Crystal record: MgCdScN (P2/c)

MgCdScN was modelled from Mg2InN (R-3m) by replacing In by Sc, then making a 2 + 2 superlattice of Mg and Cd (11-20) planes (on the ordered crystal's own axes).

Method
r2SCAN: meta-GGA DFT (our DFT code), gave the structure
HSE06: hybrid DFT (our DFT code), relaxed for itself
PBEsol: plane-wave DFT (our DFT code), relaxed for itself

Computing times, on virtual CPUs of a shared AMD EPYC server
Method | k-points | One run
r2SCAN (our DFT code) | 6×5×4 | 2.4 min on 1 CPU
r2SCAN (VASP) | 6×5×4 | not given
PBEsol (our DFT code) | 6×5×4 | 1.9 min on 1 CPU
r2SCAN+D3(BJ) (our DFT code) | 6×5×4 | 1.8 min on 2 CPUs
HSE06 (our DFT code) | 6×5×4 | 4.3 min on 8 CPUs
One run is the wall time to compute the 16-atom cell from scratch, at fixed geometry with those k-points, plus any analysis of its bands, orbitals and charges, which differs between methods.

HSE06 tends to make a metal's bands too wide and its moments too large, so a GGA is often nearer to measurement. The density of states is a broadened average over interpolated bands, and can be 20% or more from the value at the Fermi level itself.

Structure
The crystal is monoclinic (P2/c). Its primitive cell in extended XYZ format, in Å:
16
Lattice="-1.3291 5.5947 0 0 0 6.6313 7.7991 -0.1488 0" pbc="T T T"
N 3.235 2.723 6.591
N 3.235 2.723 3.429
N 3.9 -0.074 1.698
N 3.9 -0.074 4.86
Cd 4.995 1.118 0.006
Cd 4.33 3.915 1.652
Cd 1.475 4.328 0.006
Cd 2.14 1.531 1.652
Mg 4.581 1.13 3.253
Mg 3.917 3.927 5.036
Mg 1.889 4.316 3.253
Mg 2.553 1.519 5.036
Sc 0 0 0.021
Sc 0 0 3.329
Sc -0.665 2.797 1.637
Sc -0.665 2.797 4.96

Stability
At 0 K, the machine-learned potential PET-MAD-S 1.6 finds no imaginary vibration in a supercell of 64 atoms.

Properties
Formation energy (eV/atom): r2SCAN gives −0.051, HSE06 gives 0.042, PBEsol gives −0.010
Volume per atom (Å³): r2SCAN gives 18.00, HSE06 gives 18.13, PBEsol gives 17.55
Density of states within 0.4 eV of E_F (states/eV per atom): r2SCAN gives 0.59, HSE06 gives 0.33, PBEsol gives 0.69

It has no band gap in r2SCAN, and the states at the Fermi level are mainly Sc d. It has none in HSE06 either.